Relaxed structures: ZrTaNb4N6

In ZrTaNb4N6, one Nb atom in 16 (site 4 of 4) was replaced by Sb or W. All runs used one cell of 48 atoms, in which the atoms and the lattice relaxed.

ZrTaNb4N6 (P3m1), relaxed in HSE06:
{"group": "P3m1", "cell": {"a": 2.979, "c": 16.636}, "sites": [["N", "1a", 0, 0, 0.171], ["N", "1a", 0, 0, 0.334], ["N", "1a", 0, 0, 0.4999], ["N", "1a", 0, 0, 0.6668], ["N", "1a", 0, 0, 0.8324], ["N", "1a", 0, 0, 0.9959], ["Nb", "1b", "1/3", "2/3", 0.4168], ["Nb", "1c", "2/3", "1/3", 0.2505], ["Nb", "1c", "2/3", "1/3", 0.5828], ["Nb", "1c", "2/3", "1/3", 0.9166], ["Ta", "1b", "1/3", "2/3", 0.7497], ["Zr", "1b", "1/3", "2/3", 0.0836]]}

Sb substituting for Nb (site 4 of 4) in ZrTaNb4N6 (P3m1), 1 in 16, relaxed in r2SCAN:
{"group": "P3m1", "cell": {"a": 6.019, "c": 16.817}, "sites": [["N", "1c", "2/3", "1/3", 0.0041], ["N", "1c", "2/3", "1/3", 0.1692], ["N", "1c", "2/3", "1/3", 0.3341], ["N", "1c", "2/3", "1/3", 0.5002], ["N", "1c", "2/3", "1/3", 0.665], ["N", "1c", "2/3", "1/3", 0.8277], ["N", "3d", 0.1647, 0.3295, 0.3353], ["N", "3d", 0.1655, 0.331, 0.8268], ["N", "3d", 0.1667, 0.3334, 0.6649], ["N", "3d", 0.1668, 0.3336, 0.5003], ["N", "3d", 0.1751, 0.3501, 0.9991], ["N", "3d", 0.1775, 0.3551, 0.175], ["Nb", "1a", 0, 0, 0.4182], ["Nb", "1a", 0, 0, 0.7477], ["Nb", "1b", "1/3", "2/3", 0.5829], ["Nb", "3d", 0.0014, 0.5007, 0.0841], ["Nb", "3d", 0.3334, 0.1667, 0.5827], ["Nb", "3d", 0.5001, 0.0002, 0.7481], ["Nb", "3d", 0.5002, 0.0005, 0.4179], ["Sb", "1a", 0, 0, 0.0798], ["Ta", "1b", "1/3", "2/3", 0.2556], ["Ta", "3d", 0.3341, 0.167, 0.2517], ["Zr", "1b", "1/3", "2/3", 0.9125], ["Zr", "3d", 0.3337, 0.1669, 0.9151]]}

Sb substituting for Nb (site 4 of 4) in ZrTaNb4N6 (P3m1), 1 in 16, relaxed in PBEsol:
{"group": "P3m1", "cell": {"a": 5.996, "c": 16.613}, "sites": [["N", "1c", "2/3", "1/3", 0.004], ["N", "1c", "2/3", "1/3", 0.1693], ["N", "1c", "2/3", "1/3", 0.3342], ["N", "1c", "2/3", "1/3", 0.5003], ["N", "1c", "2/3", "1/3", 0.6647], ["N", "1c", "2/3", "1/3", 0.8275], ["N", "3d", 0.1643, 0.3286, 0.3356], ["N", "3d", 0.1653, 0.3306, 0.8265], ["N", "3d", 0.1667, 0.3335, 0.6647], ["N", "3d", 0.1669, 0.3338, 0.5004], ["N", "3d", 0.1755, 0.351, 0.9991], ["N", "3d", 0.1778, 0.3556, 0.175], ["Nb", "1a", 0, 0, 0.4186], ["Nb", "1a", 0, 0, 0.7474], ["Nb", "1b", "1/3", "2/3", 0.5828], ["Nb", "3d", 0.0014, 0.5007, 0.0839], ["Nb", "3d", 0.3335, 0.1667, 0.5826], ["Nb", "3d", 0.5001, 0.0002, 0.7479], ["Nb", "3d", 0.5002, 0.0005, 0.4181], ["Sb", "1a", 0, 0, 0.0808], ["Ta", "1b", "1/3", "2/3", 0.2565], ["Ta", "3d", 0.334, 0.167, 0.2519], ["Zr", "1b", "1/3", "2/3", 0.912], ["Zr", "3d", 0.3338, 0.1669, 0.9151]]}

Sb substituting for Nb (site 4 of 4) in ZrTaNb4N6 (P3m1), 1 in 16, relaxed in HSE06:
{"group": "P3m1", "cell": {"a": 5.988, "c": 16.697}, "sites": [["N", "1c", "2/3", "1/3", 0.0036], ["N", "1c", "2/3", "1/3", 0.1681], ["N", "1c", "2/3", "1/3", 0.3344], ["N", "1c", "2/3", "1/3", 0.5005], ["N", "1c", "2/3", "1/3", 0.6654], ["N", "1c", "2/3", "1/3", 0.828], ["N", "3d", 0.1647, 0.3294, 0.3357], ["N", "3d", 0.1654, 0.3307, 0.8269], ["N", "3d", 0.1667, 0.3334, 0.6652], ["N", "3d", 0.1668, 0.3336, 0.5006], ["N", "3d", 0.1754, 0.3508, 0.9988], ["N", "3d", 0.178, 0.3559, 0.174], ["Nb", "1a", 0, 0, 0.4183], ["Nb", "1a", 0, 0, 0.7479], ["Nb", "1b", "1/3", "2/3", 0.5831], ["Nb", "3d", 0.0015, 0.5008, 0.0834], ["Nb", "3d", 0.3334, 0.1667, 0.583], ["Nb", "3d", 0.5001, 0.0002, 0.7485], ["Nb", "3d", 0.5003, 0.0005, 0.418], ["Sb", "1a", 0, 0, 0.0807], ["Ta", "1b", "1/3", "2/3", 0.2553], ["Ta", "3d", 0.3344, 0.1672, 0.2513], ["Zr", "1b", "1/3", "2/3", 0.9125], ["Zr", "3d", 0.3331, 0.1665, 0.9154]]}

W substituting for Nb (site 4 of 4) in ZrTaNb4N6 (P3m1), 1 in 16, relaxed in r2SCAN:
{"group": "P3m1", "cell": {"a": 5.974, "c": 16.793}, "sites": [["N", "1c", "2/3", "1/3", 0.005], ["N", "1c", "2/3", "1/3", 0.1686], ["N", "1c", "2/3", "1/3", 0.333], ["N", "1c", "2/3", "1/3", 0.4999], ["N", "1c", "2/3", "1/3", 0.6655], ["N", "1c", "2/3", "1/3", 0.8283], ["N", "3d", 0.1632, 0.3264, 0.1672], ["N", "3d", 0.1642, 0.3284, 0.0061], ["N", "3d", 0.1666, 0.3332, 0.4998], ["N", "3d", 0.1666, 0.3333, 0.6655], ["N", "3d", 0.1668, 0.3337, 0.8285], ["N", "3d", 0.167, 0.3341, 0.3328], ["Nb", "1a", 0, 0, 0.4171], ["Nb", "1a", 0, 0, 0.749], ["Nb", "1b", "1/3", "2/3", 0.5829], ["Nb", "3d", 0.0001, 0.5, 0.4172], ["Nb", "3d", 0.0001, 0.5001, 0.7489], ["Nb", "3d", 0.3333, 0.1667, 0.5829], ["Nb", "3d", 0.5, 0, 0.0844], ["Ta", "1b", "1/3", "2/3", 0.2505], ["Ta", "3d", 0.3336, 0.1668, 0.2511], ["W", "1a", 0, 0, 0.0838], ["Zr", "1b", "1/3", "2/3", 0.9162], ["Zr", "3d", 0.3339, 0.1669, 0.9157]]}

W substituting for Nb (site 4 of 4) in ZrTaNb4N6 (P3m1), 1 in 16, relaxed in PBEsol:
{"group": "P3m1", "cell": {"a": 5.952, "c": 16.584}, "sites": [["N", "1c", "2/3", "1/3", 0.0048], ["N", "1c", "2/3", "1/3", 0.1687], ["N", "1c", "2/3", "1/3", 0.3335], ["N", "1c", "2/3", "1/3", 0.4998], ["N", "1c", "2/3", "1/3", 0.6653], ["N", "1c", "2/3", "1/3", 0.8282], ["N", "3d", 0.1632, 0.3264, 0.1675], ["N", "3d", 0.1643, 0.3286, 0.0057], ["N", "3d", 0.1666, 0.3332, 0.4998], ["N", "3d", 0.1666, 0.3333, 0.6653], ["N", "3d", 0.1669, 0.3338, 0.8285], ["N", "3d", 0.1671, 0.3342, 0.3331], ["Nb", "1a", 0, 0, 0.4171], ["Nb", "1a", 0, 0, 0.7489], ["Nb", "1b", "1/3", "2/3", 0.5827], ["Nb", "3d", 0.0001, 0.5, 0.4173], ["Nb", "3d", 0.0001, 0.5001, 0.7487], ["Nb", "3d", 0.3333, 0.1667, 0.5828], ["Nb", "3d", 0.5001, 0.0003, 0.0844], ["Ta", "1b", "1/3", "2/3", 0.2505], ["Ta", "3d", 0.3336, 0.1668, 0.2513], ["W", "1a", 0, 0, 0.0837], ["Zr", "1b", "1/3", "2/3", 0.9163], ["Zr", "3d", 0.3338, 0.1669, 0.9157]]}

W substituting for Nb (site 4 of 4) in ZrTaNb4N6 (P3m1), 1 in 16, relaxed in HSE06:
{"group": "P3m1", "cell": {"a": 5.943, "c": 16.68}, "sites": [["N", "1c", "2/3", "1/3", 0.0047], ["N", "1c", "2/3", "1/3", 0.1679], ["N", "1c", "2/3", "1/3", 0.3335], ["N", "1c", "2/3", "1/3", 0.5002], ["N", "1c", "2/3", "1/3", 0.6657], ["N", "1c", "2/3", "1/3", 0.8283], ["N", "3d", 0.1634, 0.3268, 0.1665], ["N", "3d", 0.1645, 0.3291, 0.0057], ["N", "3d", 0.1666, 0.3332, 0.5001], ["N", "3d", 0.1667, 0.3333, 0.6658], ["N", "3d", 0.1668, 0.3337, 0.8285], ["N", "3d", 0.167, 0.334, 0.3332], ["Nb", "1a", 0, 0, 0.4174], ["Nb", "1a", 0, 0, 0.7492], ["Nb", "1b", "1/3", "2/3", 0.5831], ["Nb", "3d", 0.0001, 0.5, 0.4174], ["Nb", "3d", 0.0001, 0.5, 0.7491], ["Nb", "3d", 0.0002, 0.5001, 0.084], ["Nb", "3d", 0.3333, 0.1667, 0.5832], ["Ta", "1b", "1/3", "2/3", 0.2505], ["Ta", "3d", 0.3336, 0.1668, 0.2511], ["W", "1a", 0, 0, 0.0835], ["Zr", "1b", "1/3", "2/3", 0.9159], ["Zr", "3d", 0.3339, 0.1669, 0.9155]]}
